Relaxed structures: PtRhCo8

Biaxial strain was applied to PtRhCo8 in the (001) plane. Positive strain is tensile. The atoms and the rest of the lattice relaxed, so that the only stress is the imposed one.

PtRhCo8 (P4/m), spin-polarized, relaxed in PBEsol (VASP):
{"group": "P4/m", "cell": {"a": 5.635, "c": 3.559}, "sites": [["Co", "4j", 0.1962, 0.5946, 0], ["Co", "4k", 0.097, 0.3091, 0.5], ["Pt", "1a", 0, 0, 0], ["Rh", "1d", 0.5, 0.5, 0.5]]}

PtRhCo8 (P4/m), +1% biaxial strain in the (001) plane, spin-polarized, relaxed in r2SCAN (VASP):
{"group": "P4/m", "cell": {"a": 5.793, "c": 3.532}, "sites": [["Co", "4j", 0.1953, 0.5977, 0], ["Co", "4k", 0.0998, 0.3098, 0.5], ["Pt", "1a", 0, 0, 0], ["Rh", "1d", 0.5, 0.5, 0.5]]}

PtRhCo8 (P4/m), +1% biaxial strain in the (001) plane, spin-polarized, relaxed in PBEsol (VASP):
{"group": "P4/m", "cell": {"a": 5.692, "c": 3.514}, "sites": [["Co", "4j", 0.1955, 0.5961, 0], ["Co", "4k", 0.098, 0.31, 0.5], ["Pt", "1a", 0, 0, 0], ["Rh", "1d", 0.5, 0.5, 0.5]]}

PtRhCo8 (P4/m), +2% biaxial strain in the (001) plane, spin-polarized, relaxed in r2SCAN (VASP):
{"group": "P4/m", "cell": {"a": 5.851, "c": 3.479}, "sites": [["Co", "4j", 0.1941, 0.5989, 0], ["Co", "4k", 0.1011, 0.3105, 0.5], ["Pt", "1a", 0, 0, 0], ["Rh", "1d", 0.5, 0.5, 0.5]]}

PtRhCo8 (P4/m), +2% biaxial strain in the (001) plane, spin-polarized, relaxed in PBEsol (VASP):
{"group": "P4/m", "cell": {"a": 5.748, "c": 3.468}, "sites": [["Co", "4j", 0.1949, 0.5975, 0], ["Co", "4k", 0.099, 0.311, 0.5], ["Pt", "1a", 0, 0, 0], ["Rh", "1d", 0.5, 0.5, 0.5]]}

PtRhCo8 (P4/m), +3% biaxial strain in the (001) plane, spin-polarized, relaxed in r2SCAN (VASP):
{"group": "P4/m", "cell": {"a": 5.908, "c": 3.417}, "sites": [["Co", "4j", 0.1924, 0.6001, 0], ["Co", "4k", 0.1025, 0.3113, 0.5], ["Pt", "1a", 0, 0, 0], ["Rh", "1d", 0.5, 0.5, 0.5]]}

PtRhCo8 (P4/m), +3% biaxial strain in the (001) plane, spin-polarized, relaxed in PBEsol (VASP):
{"group": "P4/m", "cell": {"a": 5.804, "c": 3.42}, "sites": [["Co", "4j", 0.1941, 0.5989, 0], ["Co", "4k", 0.1001, 0.312, 0.5], ["Pt", "1a", 0, 0, 0], ["Rh", "1d", 0.5, 0.5, 0.5]]}

PtRhCo8 (P4/m), +3% biaxial strain in the (001) plane, other dimensions held, spin-polarized, relaxed in r2SCAN (VASP):
{"group": "P4/m", "cell": {"a": 5.908, "c": 3.579}, "sites": [["Co", "4j", 0.1954, 0.599, 0], ["Co", "4k", 0.1011, 0.3089, 0.5], ["Pt", "1a", 0, 0, 0], ["Rh", "1d", 0.5, 0.5, 0.5]]}

PtRhCo8 (P4/m), +3% biaxial strain in the (001) plane, other dimensions held, spin-polarized, relaxed in PBEsol (VASP):
{"group": "P4/m", "cell": {"a": 5.804, "c": 3.559}, "sites": [["Co", "4j", 0.1953, 0.5966, 0], ["Co", "4k", 0.0983, 0.3105, 0.5], ["Pt", "1a", 0, 0, 0], ["Rh", "1d", 0.5, 0.5, 0.5]]}
